Nb3NiSi4 (Pm)

Nb3NiSi4 was built from Ti3NiSi4 (Pm; itself made from TiSi by substitution) by replacing Ti by Nb.

We optimised the atoms and lattice with plane-wave PBEsol in VASP, keeping the symmetry. For comparison we relaxed it with the machine-learned potential MACE-MPA-0.

Computing times, on virtual CPUs of a shared server
Method | k-points | One run
PBEsol (VASP) | 8×9×6 | 2.7 min on 4 CPUs
MACE-MPA-0 | n/a | under 1 s on 1 CPU
One run is the wall time to compute the 8-atom cell from scratch, at fixed geometry with those k-points, plus any analysis of its bands, orbitals and charges, which differs between methods.

The density of states is a broadened average over interpolated bands, and can be 20% or more from the value at the Fermi level itself. The properties listed below are for a state with no moment on Ni.

Monoclinic, Pm (No. 6), with a = 4.954 Å, b = 3.713 Å, c = 6.347 Å, β = 98.6°
Si 1b (0.793, 1/2, 0.444), 1a (0.091, 0, 0.531), 1a (0.407, 0, 0.066), 1b (0.703, 1/2, 0.012)
Nb 1b (0.294, 1/2, 0.325), 1a (0.616, 0, 0.702), 1b (0.145, 1/2, 0.822)
Ni 1a (0.950, 0, 0.100)

Formation energy (eV/atom): PBEsol gives −0.507, MACE-MPA-0 gives −0.475
Volume per atom (Å³): PBEsol gives 14.43, MACE-MPA-0 gives 14.60
Bulk modulus (GPa): MACE-MPA-0 gives 196
Density of states at E_F (states/eV per atom): PBEsol gives 0.49

It has no band gap in PBEsol, and the states at the Fermi level are mainly Nb d.

At 0 K, MACE-MPA-0 finds it unstable, with imaginary vibration in a supercell of 64 atoms (down to 35i cm⁻¹).